Crystal record: KHg3O2 (Pmma)

This crystal was built from InCu3O2 (Pmma; itself made from Cu2O by substitution) by replacing Cu by Hg, then replacing In by Tl, then replacing Tl by K.

PBE+D3(BJ): plane-wave DFT (Quantum ESPRESSO), gave the structure

Computing times, on virtual CPUs of a shared server
Method | k-points | One run
PBE+D3(BJ) (Quantum ESPRESSO) | 4×5×5 | 2.9 min on 8 CPUs
One run is the wall time to compute the 12-atom cell from scratch, at fixed geometry with those k-points, plus any analysis of its bands, orbitals and charges, which differs between methods.

An atom moved by 0.8 Å as the cell relaxed, so its bonds may not be those that it was built with. A machine-learned potential finds that this structure, once disturbed, distorts and gains at least 184 meV per atom.

Orthorhombic, Pmma (No. 51), with a = 8.022 Å, b = 6.835 Å, c = 5.801 Å
O 2f (1/4, 1/2, 0.031), 2e (1/4, 0, 0.238)
Hg 2d (0, 1/2, 1/2), 4k (3/4, 0.209, 0.052)
K 2c (0, 0, 1/2)

Property | PBE+D3(BJ)
Formation energy (eV/atom) | −0.141
Volume per atom (Å³) | 26.51

It has no band gap in PBE+D3(BJ). Local-orbital PBE+D3 in the program CP2K has no result, as its relaxation didn't settle in 14 steps.